Computed properties of PtPdSn (C2/m)

This crystal was derived from PtPdIn (C2/m) by replacing In by Sn.

Method
The geometry is from r2SCAN (our DFT code, 500 eV cutoff) under symmetry constraints. Values from PBEsol (our DFT code), the machine-learned potential PET-OMat-S and optPBE-vdW (VASP) follow a separate relaxation.

Computing times, on virtual CPUs of a shared AMD EPYC server
Method | k-points | One run
r2SCAN (our DFT code) | 10×10×7 | 2.4 min on 1 CPU
PBEsol (our DFT code) | 10×10×7 | 63 s on 1 CPU
optPBE-vdW (VASP) | 10×10×7 | not given
PET-OMat-S | n/a | under 1 s on 1 CPU
PBEsol+DMFT (w2dynamics) | 10×10×6 | not given
One run is the wall time to compute the 6-atom cell from scratch, at fixed geometry with those k-points, plus any analysis of its bands, orbitals and charges, which differs between methods. DMFT's k-points and times are for primitive cells, which can have fewer atoms, and one run covers its bands and all the iterations of its loop.

optPBE-vdW is a nonlocal van der Waals functional whose exchange was fitted to molecular dimers. The density of states is a broadened average over interpolated bands, and can be 20% or more from the value at the Fermi level itself.

Structure
The crystal is monoclinic (C2/m). Its primitive cell in extended XYZ format, in Å:
6
Lattice="-1.9864 -1.06 4.6412 1.9864 -1.06 4.6412 0 5.5835 -0.0466" pbc="T T T"
Pd 0 0.444 2.937
Pd 0 3.019 6.299
Sn 0 3.192 3.301
Sn 0 0.272 5.935
Pt 0 0 0
Pt 0 2.792 -0.023

Properties
Property | r2SCAN | PBEsol | PET-OMat-S | optPBE-vdW
Formation energy (eV/atom) | −0.418 | −0.446 | −0.433 | −0.380
Volume per atom (Å³) | 17.13 | 16.73 | 17.58 | 17.88
Bulk modulus (GPa) | n/a | 164 | 133 | n/a
Density of states at E_F (states/eV per atom) | 0.44 | 0.47 | n/a | 0.49
Shear modulus (GPa) | n/a | 39 | 37 | n/a
Debye temperature from elasticity (K) | n/a | 220 | 215 | n/a
Highest phonon at Γ (cm⁻¹) | 169 | 175 | 160 | n/a

It has no band gap in r2SCAN. Dynamical mean-field theory (PBEsol+DMFT in w2dynamics; U = 5.1 eV and J = 0.7 eV on Pd d) describes the paramagnet at 600 K. Such results depend on U and J. The paramagnet is a Fermi liquid. It has a mass enhancement of 1.0 and no large unscreened d moment.

Stability
At 0 K, r2SCAN finds no imaginary vibration at the zone centre, though PET-OMat-S finds a vibration that is very soft or unstable.